Relaxed structures: MgHg3S2Te2

In MgHg3S2Te2, every Hg atom was replaced by Be or Zn. Each began in the structure of MgHg3S2Te2, and the atoms and the lattice relaxed within its symmetry.

MgHg3S2Te2 (Amm2), relaxed in PBEsol+D3(BJ) (VASP):
{"group": "Amm2", "cell": {"a": 4.332, "b": 8.664, "c": 12.054}, "sites": [["Hg", "2a", 0, 0, 0.4901], ["Hg", "4e", 0.5, 0.2428, 0.2645], ["Mg", "2a", 0, 0, 0.9771], ["S", "4d", 0, 0.2488, 0.8785], ["Te", "2b", 0.5, 0, 0.1171], ["Te", "2b", 0.5, 0, 0.6297]]}

MgHg3S2Te2 (Amm2), relaxed in SCAN+rVV10 (VASP):
{"group": "Amm2", "cell": {"a": 4.373, "b": 8.734, "c": 12.151}, "sites": [["Hg", "2a", 0, 0, 0.4931], ["Hg", "4e", 0.5, 0.2431, 0.2616], ["Mg", "2a", 0, 0, 0.9775], ["S", "4d", 0, 0.2472, 0.879], ["Te", "2b", 0.5, 0, 0.119], ["Te", "2b", 0.5, 0, 0.6291]]}

MgHg3S2Te2 (Amm2), relaxed in HISS (our DFT code):
{"group": "Amm2", "cell": {"a": 4.381, "b": 8.738, "c": 12.234}, "sites": [["Hg", "2a", 0, 0, 0.4887], ["Hg", "4e", 0.5, 0.246, 0.2636], ["Mg", "2a", 0, 0, 0.9803], ["S", "4d", 0, 0.2467, 0.8782], ["Te", "2b", 0.5, 0, 0.1208], ["Te", "2b", 0.5, 0, 0.6268]]}

MgBe3S2Te2 (Amm2), relaxed in PBEsol (our DFT code):
{"group": "Amm2", "cell": {"a": 3.785, "b": 7.878, "c": 10.699}, "sites": [["Be", "2a", 0, 0, 0.4904], ["Be", "4e", 0.5, 0.2367, 0.2679], ["Mg", "2a", 0, 0, 0.9608], ["S", "4d", 0, 0.2181, 0.3707], ["Te", "2b", 0.5, 0, 0.1338], ["Te", "2b", 0.5, 0, 0.6379]]}

MgBe3S2Te2 (Amm2), relaxed in HSE06 (VASP):
{"group": "Amm2", "cell": {"a": 3.804, "b": 7.866, "c": 10.812}, "sites": [["Be", "2a", 0, 0, 0.4883], ["Be", "4e", 0.5, 0.239, 0.2672], ["Mg", "2a", 0, 0, 0.9661], ["S", "4d", 0, 0.2217, 0.3703], ["Te", "2b", 0.5, 0, 0.136], ["Te", "2b", 0.5, 0, 0.6347]]}

MgZn3S2Te2 (Amm2), relaxed in PBEsol (our DFT code):
{"group": "Amm2", "cell": {"a": 4.075, "b": 8.296, "c": 11.482}, "sites": [["Mg", "2a", 0, 0, 0.973], ["S", "4d", 0, 0.2361, 0.3735], ["Te", "2b", 0.5, 0, 0.1279], ["Te", "2b", 0.5, 0, 0.6321], ["Zn", "2a", 0, 0, 0.4893], ["Zn", "4e", 0.5, 0.2438, 0.2654]]}

MgZn3S2Te2 (Amm2), relaxed in PBEsol+D3(BJ) (VASP):
{"group": "Amm2", "cell": {"a": 4.034, "b": 8.239, "c": 11.304}, "sites": [["Mg", "2a", 0, 0, 0.9691], ["S", "4d", 0, 0.234, 0.3741], ["Te", "2b", 0.5, 0, 0.1252], ["Te", "2b", 0.5, 0, 0.6347], ["Zn", "2a", 0, 0, 0.4913], ["Zn", "4e", 0.5, 0.2416, 0.2658]]}

MgZn3S2Te2 (Amm2), relaxed in SCAN+rVV10 (VASP):
{"group": "Amm2", "cell": {"a": 4.075, "b": 8.271, "c": 11.518}, "sites": [["Mg", "2a", 0, 0, 0.9748], ["S", "4d", 0, 0.238, 0.3741], ["Te", "2b", 0.5, 0, 0.1285], ["Te", "2b", 0.5, 0, 0.631], ["Zn", "2a", 0, 0, 0.4889], ["Zn", "4e", 0.5, 0.2448, 0.2643]]}

MgZn3S2Te2 (Amm2), relaxed in HISS (our DFT code):
{"group": "Amm2", "cell": {"a": 4.101, "b": 8.313, "c": 11.581}, "sites": [["Mg", "2a", 0, 0, 0.9761], ["S", "4d", 0, 0.2393, 0.3737], ["Te", "2b", 0.5, 0, 0.1288], ["Te", "2b", 0.5, 0, 0.63], ["Zn", "2a", 0, 0, 0.4879], ["Zn", "4e", 0.5, 0.2453, 0.265]]}

MgZn3S2Te2 (Amm2), relaxed in HSE06 (VASP):
{"group": "Amm2", "cell": {"a": 4.124, "b": 8.346, "c": 11.638}, "sites": [["Mg", "2a", 0, 0, 0.9767], ["S", "4d", 0, 0.2404, 0.3738], ["Te", "2b", 0.5, 0, 0.1285], ["Te", "2b", 0.5, 0, 0.6296], ["Zn", "2a", 0, 0, 0.4878], ["Zn", "4e", 0.5, 0.2457, 0.2649]]}
